Relaxed structures: La2Hf2O7

In La2Hf2O7, every Hf atom was replaced by Si or Zr. Each began in the structure of La2Hf2O7, and the atoms and the lattice relaxed within its symmetry.

La2Hf2O7 (C2/m), relaxed in SCAN+rVV10 (VASP):
{"group": "C2/m", "cell": {"a": 7.101, "b": 10.0, "c": 5.568, "beta": 100.81}, "sites": [["Hf", "4i", 0.2482, 0.5, 0.5977], ["La", "4g", 0, 0.3074, 0], ["O", "2c", 0, 0, 0.5], ["O", "4i", 0.06, 0.5, 0.2824], ["O", "8j", 0.2323, 0.1628, 0.2073]]}

La2Si2O7 (C2/m), relaxed in SCAN+rVV10 (VASP):
{"group": "C2/m", "cell": {"a": 7.244, "b": 9.428, "c": 4.748, "beta": 100.67}, "sites": [["La", "4g", 0, 0.3017, 0], ["O", "2c", 0, 0, 0.5], ["O", "4i", 0.1347, 0.5, 0.2826], ["O", "8j", 0.2359, 0.1424, 0.2362], ["Si", "4i", 0.2128, 0, 0.4213]]}

La2Zr2O7 (C2/m), relaxed in SCAN+rVV10 (VASP):
{"group": "C2/m", "cell": {"a": 7.212, "b": 9.869, "c": 5.621, "beta": 99.84}, "sites": [["La", "4g", 0, 0.3046, 0], ["O", "2c", 0, 0, 0.5], ["O", "4i", 0.0578, 0.5, 0.2781], ["O", "8j", 0.2351, 0.1666, 0.2096], ["Zr", "4i", 0.2451, 0.5, 0.5928]]}
